Relaxed structures: RuMoCN

In RuMoCN, every Mo atom was replaced by Ti, Nb or Ta. Each began in the structure of RuMoCN, and the atoms and the lattice relaxed within its symmetry.

RuMoCN (Amm2), relaxed in PBEsol (our DFT code):
{"group": "Amm2", "cell": {"a": 2.89, "b": 5.551, "c": 9.83}, "sites": [["C", "4e", 0.5, 0.2414, 0.915], ["Mo", "2a", 0, 0, 0.0042], ["Mo", "2b", 0.5, 0, 0.7456], ["N", "4d", 0, 0.236, 0.6638], ["Ru", "2a", 0, 0, 0.4975], ["Ru", "2b", 0.5, 0, 0.2617]]}

RuMoCN (Amm2), relaxed in BEEF-vdW (VASP):
{"group": "Amm2", "cell": {"a": 2.926, "b": 5.621, "c": 9.959}, "sites": [["C", "4e", 0.5, 0.2388, 0.9146], ["Mo", "2a", 0, 0, 0.0035], ["Mo", "2b", 0.5, 0, 0.7453], ["N", "4d", 0, 0.2337, 0.6629], ["Ru", "2a", 0, 0, 0.4978], ["Ru", "2b", 0.5, 0, 0.2649]]}

RuMoCN (Amm2), relaxed in r2SCAN+SOC (our DFT code):
{"group": "Amm2", "cell": {"a": 2.912, "b": 5.584, "c": 9.894}, "sites": [["C", "4e", 0.5, 0.2397, 0.9146], ["Mo", "2a", 0, 0, 0.0039], ["Mo", "2b", 0.5, 0, 0.7451], ["N", "4d", 0, 0.2336, 0.6627], ["Ru", "2a", 0, 0, 0.4981], ["Ru", "2b", 0.5, 0, 0.265]]}

RuMoCN (Amm2), relaxed in HSE06 (our DFT code):
{"group": "Amm2", "cell": {"a": 2.895, "b": 5.556, "c": 9.826}, "sites": [["C", "4e", 0.5, 0.2376, 0.9143], ["Mo", "2a", 0, 0, 0.0049], ["Mo", "2b", 0.5, 0, 0.7436], ["N", "4d", 0, 0.2292, 0.6602], ["Ru", "2a", 0, 0, 0.4995], ["Ru", "2b", 0.5, 0, 0.2697]]}

RuMoCN (Amm2), relaxed in HISS (our DFT code):
{"group": "Amm2", "cell": {"a": 2.895, "b": 5.547, "c": 9.827}, "sites": [["C", "4e", 0.5, 0.2322, 0.9135], ["Mo", "2a", 0, 0, 0.0045], ["Mo", "2b", 0.5, 0, 0.7419], ["N", "4d", 0, 0.2243, 0.6579], ["Ru", "2a", 0, 0, 0.5007], ["Ru", "2b", 0.5, 0, 0.2769]]}

RuTiCN (Amm2), relaxed in PBEsol (our DFT code):
{"group": "Amm2", "cell": {"a": 2.839, "b": 5.489, "c": 9.907}, "sites": [["C", "4e", 0.5, 0.239, 0.4144], ["N", "4d", 0, 0.24, 0.6645], ["Ru", "2a", 0, 0, 0.4974], ["Ru", "2b", 0.5, 0, 0.2556], ["Ti", "2a", 0, 0, 0.0111], ["Ti", "2b", 0.5, 0, 0.7447]]}

RuTiCN (Amm2), relaxed in BEEF-vdW (VASP):
{"group": "Amm2", "cell": {"a": 2.881, "b": 5.556, "c": 10.048}, "sites": [["C", "4e", 0.5, 0.2394, 0.4144], ["N", "4d", 0, 0.2382, 0.6636], ["Ru", "2a", 0, 0, 0.4963], ["Ru", "2b", 0.5, 0, 0.2587], ["Ti", "2a", 0, 0, 0.0119], ["Ti", "2b", 0.5, 0, 0.7438]]}

RuTiCN (Amm2), relaxed in r2SCAN+SOC (our DFT code):
{"group": "Amm2", "cell": {"a": 2.865, "b": 5.52, "c": 9.993}, "sites": [["C", "4e", 0.5, 0.2384, 0.4143], ["N", "4d", 0, 0.2383, 0.6635], ["Ru", "2a", 0, 0, 0.4965], ["Ru", "2b", 0.5, 0, 0.2591], ["Ti", "2a", 0, 0, 0.0123], ["Ti", "2b", 0.5, 0, 0.7432]]}

RuTiCN (Amm2), relaxed in HSE06 (our DFT code):
{"group": "Amm2", "cell": {"a": 2.84, "b": 5.511, "c": 9.942}, "sites": [["C", "4e", 0.5, 0.2363, 0.4143], ["N", "4d", 0, 0.235, 0.6614], ["Ru", "2a", 0, 0, 0.4968], ["Ru", "2b", 0.5, 0, 0.2632], ["Ti", "2a", 0, 0, 0.0129], ["Ti", "2b", 0.5, 0, 0.7424]]}

RuTiCN (Amm2), relaxed in HISS (our DFT code):
{"group": "Amm2", "cell": {"a": 2.827, "b": 5.501, "c": 9.978}, "sites": [["C", "4e", 0.5, 0.2358, 0.415], ["N", "4d", 0, 0.2318, 0.6592], ["Ru", "2a", 0, 0, 0.4966], ["Ru", "2b", 0.5, 0, 0.2686], ["Ti", "2a", 0, 0, 0.0131], ["Ti", "2b", 0.5, 0, 0.7399]]}

RuNbCN (Amm2), relaxed in PBEsol (our DFT code):
{"group": "Amm2", "cell": {"a": 2.935, "b": 5.605, "c": 10.04}, "sites": [["C", "4e", 0.5, 0.2419, 0.4149], ["N", "4d", 0, 0.2385, 0.663], ["Nb", "2a", 0, 0, 0.0105], ["Nb", "2b", 0.5, 0, 0.7436], ["Ru", "2a", 0, 0, 0.4942], ["Ru", "2b", 0.5, 0, 0.2626]]}

RuNbCN (Amm2), relaxed in BEEF-vdW (VASP):
{"group": "Amm2", "cell": {"a": 2.973, "b": 5.668, "c": 10.157}, "sites": [["C", "4e", 0.5, 0.2439, 0.4149], ["N", "4d", 0, 0.2364, 0.6621], ["Nb", "2a", 0, 0, 0.0107], ["Nb", "2b", 0.5, 0, 0.7434], ["Ru", "2a", 0, 0, 0.4938], ["Ru", "2b", 0.5, 0, 0.2648]]}

RuNbCN (Amm2), relaxed in r2SCAN+SOC (our DFT code):
{"group": "Amm2", "cell": {"a": 2.961, "b": 5.635, "c": 10.11}, "sites": [["C", "4e", 0.5, 0.2417, 0.4149], ["N", "4d", 0, 0.2364, 0.6619], ["Nb", "2a", 0, 0, 0.0109], ["Nb", "2b", 0.5, 0, 0.7433], ["Ru", "2a", 0, 0, 0.4941], ["Ru", "2b", 0.5, 0, 0.2649]]}

RuNbCN (Amm2), relaxed in HSE06 (our DFT code):
{"group": "Amm2", "cell": {"a": 2.948, "b": 5.6, "c": 10.034}, "sites": [["C", "4e", 0.5, 0.2387, 0.4154], ["N", "4d", 0, 0.2341, 0.6604], ["Nb", "2a", 0, 0, 0.0115], ["Nb", "2b", 0.5, 0, 0.7432], ["Ru", "2a", 0, 0, 0.4945], ["Ru", "2b", 0.5, 0, 0.2659]]}

RuNbCN (Amm2), relaxed in HISS (our DFT code):
{"group": "Amm2", "cell": {"a": 2.946, "b": 5.58, "c": 10.012}, "sites": [["C", "4e", 0.5, 0.2374, 0.4159], ["N", "4d", 0, 0.2315, 0.6587], ["Nb", "2a", 0, 0, 0.0115], ["Nb", "2b", 0.5, 0, 0.7431], ["Ru", "2a", 0, 0, 0.4949], ["Ru", "2b", 0.5, 0, 0.2681]]}

RuTaCN (Amm2), relaxed in PBEsol (our DFT code):
{"group": "Amm2", "cell": {"a": 2.938, "b": 5.614, "c": 10.029}, "sites": [["C", "4e", 0.5, 0.2442, 0.4152], ["N", "4d", 0, 0.2363, 0.6622], ["Ru", "2a", 0, 0, 0.4938], ["Ru", "2b", 0.5, 0, 0.2634], ["Ta", "2a", 0, 0, 0.0109], ["Ta", "2b", 0.5, 0, 0.7439]]}

RuTaCN (Amm2), relaxed in BEEF-vdW (VASP):
{"group": "Amm2", "cell": {"a": 2.977, "b": 5.678, "c": 10.149}, "sites": [["C", "4e", 0.5, 0.2462, 0.4151], ["N", "4d", 0, 0.2346, 0.6615], ["Ru", "2a", 0, 0, 0.4932], ["Ru", "2b", 0.5, 0, 0.2654], ["Ta", "2a", 0, 0, 0.011], ["Ta", "2b", 0.5, 0, 0.7438]]}

RuTaCN (Amm2), relaxed in r2SCAN+SOC (our DFT code):
{"group": "Amm2", "cell": {"a": 2.959, "b": 5.636, "c": 10.086}, "sites": [["C", "4e", 0.5, 0.2449, 0.4151], ["N", "4d", 0, 0.2344, 0.6612], ["Ru", "2a", 0, 0, 0.4937], ["Ru", "2b", 0.5, 0, 0.2654], ["Ta", "2a", 0, 0, 0.0112], ["Ta", "2b", 0.5, 0, 0.7437]]}

RuTaCN (Amm2), relaxed in HSE06 (our DFT code):
{"group": "Amm2", "cell": {"a": 2.953, "b": 5.61, "c": 10.034}, "sites": [["C", "4e", 0.5, 0.24, 0.4156], ["N", "4d", 0, 0.2326, 0.6598], ["Ru", "2a", 0, 0, 0.494], ["Ru", "2b", 0.5, 0, 0.2663], ["Ta", "2a", 0, 0, 0.012], ["Ta", "2b", 0.5, 0, 0.7436]]}

RuTaCN (Amm2), relaxed in HISS (our DFT code):
{"group": "Amm2", "cell": {"a": 2.948, "b": 5.592, "c": 10.006}, "sites": [["C", "4e", 0.5, 0.2392, 0.4159], ["N", "4d", 0, 0.2302, 0.6584], ["Ru", "2a", 0, 0, 0.4945], ["Ru", "2b", 0.5, 0, 0.2681], ["Ta", "2a", 0, 0, 0.0121], ["Ta", "2b", 0.5, 0, 0.7435]]}

RuNbCN (Amm2), held on the lattice of RuMoCN, relaxed in r2SCAN (our DFT code):
{"group": "Amm2", "cell": {"a": 2.911, "b": 5.584, "c": 9.894}, "sites": [["C", "4e", 0.5, 0.2424, 0.4151], ["N", "4d", 0, 0.2387, 0.6631], ["Nb", "2a", 0, 0, 0.0102], ["Nb", "2b", 0.5, 0, 0.7438], ["Ru", "2a", 0, 0, 0.494], ["Ru", "2b", 0.5, 0, 0.2622]]}

RuNbCN (Amm2), held on the lattice of RuMoCN, relaxed in PBEsol (our DFT code):
{"group": "Amm2", "cell": {"a": 2.89, "b": 5.551, "c": 9.83}, "sites": [["C", "4e", 0.5, 0.2425, 0.4152], ["N", "4d", 0, 0.2406, 0.6641], ["Nb", "2a", 0, 0, 0.0097], ["Nb", "2b", 0.5, 0, 0.7439], ["Ru", "2a", 0, 0, 0.4943], ["Ru", "2b", 0.5, 0, 0.2603]]}

RuNbCN (Amm2), held on the lattice of RuMoCN, relaxed in BEEF-vdW (VASP):
{"group": "Amm2", "cell": {"a": 2.926, "b": 5.621, "c": 9.959}, "sites": [["C", "4e", 0.5, 0.2442, 0.4151], ["N", "4d", 0, 0.2385, 0.6632], ["Nb", "2a", 0, 0, 0.0101], ["Nb", "2b", 0.5, 0, 0.7439], ["Ru", "2a", 0, 0, 0.4938], ["Ru", "2b", 0.5, 0, 0.2623]]}

RuNbCN (Amm2), held on the lattice of RuMoCN, relaxed in r2SCAN+SOC (our DFT code):
{"group": "Amm2", "cell": {"a": 2.912, "b": 5.584, "c": 9.894}, "sites": [["C", "4e", 0.5, 0.2423, 0.4151], ["N", "4d", 0, 0.2388, 0.6632], ["Nb", "2a", 0, 0, 0.0101], ["Nb", "2b", 0.5, 0, 0.7438], ["Ru", "2a", 0, 0, 0.494], ["Ru", "2b", 0.5, 0, 0.2622]]}

RuNbCN (Amm2), held on the lattice of RuMoCN, relaxed in HSE06 (our DFT code):
{"group": "Amm2", "cell": {"a": 2.895, "b": 5.556, "c": 9.824}, "sites": [["C", "4e", 0.5, 0.24, 0.4153], ["N", "4d", 0, 0.2366, 0.6618], ["Nb", "2a", 0, 0, 0.0108], ["Nb", "2b", 0.5, 0, 0.7438], ["Ru", "2a", 0, 0, 0.4947], ["Ru", "2b", 0.5, 0, 0.2632]]}

RuNbCN (Amm2), held on the lattice of RuMoCN, relaxed in HISS (our DFT code):
{"group": "Amm2", "cell": {"a": 2.895, "b": 5.546, "c": 9.828}, "sites": [["C", "4e", 0.5, 0.2381, 0.4157], ["N", "4d", 0, 0.2337, 0.66], ["Nb", "2a", 0, 0, 0.0111], ["Nb", "2b", 0.5, 0, 0.7439], ["Ru", "2a", 0, 0, 0.495], ["Ru", "2b", 0.5, 0, 0.2653]]}
